Ta3Nb4Ir6 (R-3m)

This crystal was built from Ta3Nb4Co6 (R-3m) by replacing Co by Ir.

Structure relaxed by r2SCAN in the program VASP. Relaxed separately: PBEsol (Quantum ESPRESSO) and the machine-learned potential PET-OMat-S.

Computing times, on virtual CPUs of a shared Intel Xeon server
Method | k-points | One run
r2SCAN (VASP) | 8×8×8 | not given
PBEsol (Quantum ESPRESSO) | 8×8×8 | 4.8 min on 16 CPUs
r2SCAN-L (VASP) | 8×8×8 | not given
PET-OMat-S | n/a | under 1 s on 1 CPU
One run is the wall time to compute the 13-atom cell from scratch, at fixed geometry with those k-points, plus any analysis of its bands, orbitals and charges, which differs between methods.

The density of states is a broadened average over interpolated bands, and can be 20% or more from the value at the Fermi level itself.

{"space_group": "R-3m (No. 166, hexagonal axes)", "abc_angstrom": [5.284, 5.284, 26.578], "angles": [90, 90, 120], "sites": [["Ir", "18h", 0.3393, 0.1696, 0.0794], ["Nb", "6c", 0, 0, 0.3486], ["Nb", "6c", 0, 0, 0.4515], ["Ta", "3a", 0, 0, 0], ["Ta", "6c", 0, 0, 0.1659]]}

Formation energy (eV/atom): r2SCAN gives −0.589, PBEsol gives −0.515, PET-OMat-S gives −0.544
Volume per atom (Å³): r2SCAN gives 16.48, PBEsol gives 16.16, PET-OMat-S gives 16.70
Bulk modulus (GPa): PET-OMat-S gives 248
Density of states within 0.4 eV of E_F (states/eV per atom): r2SCAN gives 0.79, PBEsol gives 0.82

It has no band gap in r2SCAN, and the states at the Fermi level are mainly Ir d and Nb d.

At 0 K, PET-OMat-S finds no imaginary vibration in a supercell of 52 atoms.